Magnetic moments of GdCrTeO6 (P-31c)

The starting structure is Materials Project mp-1188719.

Method
VASP relaxed the atoms and the lattice in PBE+U, with PBE PAW potentials (O, Cr_pv, Te, Gd), a 520 eV cutoff, Gaussian smearing of 0.05 eV, U = 3.7 eV on Cr d, U = 6 eV on Gd f and 5×5×2 k-points along the computed cell's own vectors. The spins are collinear and spin–orbit coupling is left out, so no moment has an orbital part. An atom's moment is the part within a sphere round it, so the atoms' moments needn't add up to the cell's. In a test, such moments on V to Ni lay typically 0.2 to 0.4 μB from measured ordered moments. In a test, a search of spin orders like the one below ended with antiparallel spins for three in four known antiferromagnets, and with parallel ones for seven in eight ferromagnets.

Computing times, on virtual CPUs of a shared server
Method | k-points | Work | Runs | Total CPU time
PBE+U (VASP) | 5×5×2 | 1 cell of 18 atoms, relaxed | 4 | 1.7 h
A total includes any relaxation, mostly from another method's geometry, and further runs for band edges, spin states, other properties or references, whose cells and meshes can differ.

The PBE+U formation energy is against the pure elements, each relaxed by the same method but with no U on Cr. It includes the fitted corrections of Wang et al. (2021) that the Materials Project uses: −0.687 eV for each O and −1.999 eV for each Cr. In a test on known compounds, such values lay typically 0.05 eV per atom from measured enthalpies, and over 0.18 in one case of ten. It doesn't show whether the crystal is stable against other compounds.

Structure
The crystal is trigonal (P-31c). Its 18-atom cell in fractional coordinates:
a, b, c = 5.206, 5.206, 9.995 Å; α, β, γ = 90°, 90°, 120°
O 0.6418 0.6322 0.3588
O 0.9904 0.3582 0.3588
O 0.3678 0.0096 0.3588
O 0.3582 0.3678 0.6412
O 0.0096 0.6418 0.6412
O 0.6322 0.9904 0.6412
O 0.3678 0.3582 0.1412
O 0.9904 0.6322 0.1412
O 0.6418 0.0096 0.1412
O 0.6322 0.6418 0.8588
O 0.0096 0.3678 0.8588
O 0.3582 0.9904 0.8588
Cr 0.3333 0.6667 0.25
Cr 0.6667 0.3333 0.75
Te 0.3333 0.6667 0.75
Te 0.6667 0.3333 0.25
Gd 0 0 0.5
Gd 0 0 0

Spin moments in μB, in the same order of atoms:
PBE+U: −0.02 −0.02 −0.02 −0.02 −0.02 −0.02 −0.02 −0.02 −0.02 −0.02 −0.02 −0.02 2.92 2.92 0.02 0.02 6.84 6.84

Results
Property | Method and value
Net spin moment of the 18-atom cell | PBE+U gives 20.00 μB
Formation energy | PBE+U gives −2.519 eV/atom
Volume | PBE+U gives 13.03 Å³ per atom

In PBE+U the state given has parallel spins, and a gap at the computed k-points. Its spins started with sizes of 4 μB on Cr and 7 μB on Gd. The crystal was first relaxed from a start with parallel spins, and two other patterns of signs were then tried at that geometry. The first state is the one given. The nearest other had antiparallel spins that don't cancel, with a net moment of 14.00 μB for this cell, and lay within 1 meV per atom of Cr or Gd of it, above or below. So small a difference leaves the true order open. The relaxation kept the symmetry of the atoms and their starting spins. Any distortions of under 0.02 Å were then averaged out.